Computed properties of CaTaTe3 (P63/mmc)

This crystal was derived from BaTaTe3 (P63/mmc; itself made from BaTaS3 by substitution) by replacing Ba by Ca.

Method
We optimised the atoms and lattice with plane-wave PBEsol in VASP, keeping the symmetry. For comparison we relaxed it with the machine-learned potential PET-OMat-S.

Computing times, on virtual CPUs of a shared server
Method | k-points | One run
PBEsol (VASP) | 5×5×6 | 3.6 min on 1 CPU
PET-OMat-S | n/a | under 1 s on 1 CPU
One run is the wall time to compute the 10-atom cell from scratch, at fixed geometry with those k-points, plus any analysis of its bands, orbitals and charges, which differs between methods.

A machine-learned potential finds that this structure, once disturbed, distorts and gains at least 137 meV per atom. The density of states is a broadened average over interpolated bands, and can be 20% or more from the value at the Fermi level itself.

Properties
Property | PBEsol | PET-OMat-S
Formation energy (eV/atom) | −0.529 | −0.539
Volume per atom (Å³) | 29.13 | 30.06
Density of states at E_F (states/eV per atom) | 0.50 | n/a

It has no band gap in PBEsol, and the states at the Fermi level are mainly Ta d and Te p.

Stability
At 0 K, PET-OMat-S finds it unstable, with imaginary vibration at the zone centre (down to 117i cm⁻¹).

Structure
{"space_group": "P63/mmc (No. 194)", "abc_angstrom": [7.593, 7.593, 5.834], "angles": [90, 90, 120], "sites": [["Te", "6h", 0.1816, 0.3631, 0.25], ["Ca", "2d", 0.6667, 0.3333, 0.25], ["Ta", "2a", 0, 0, 0]]}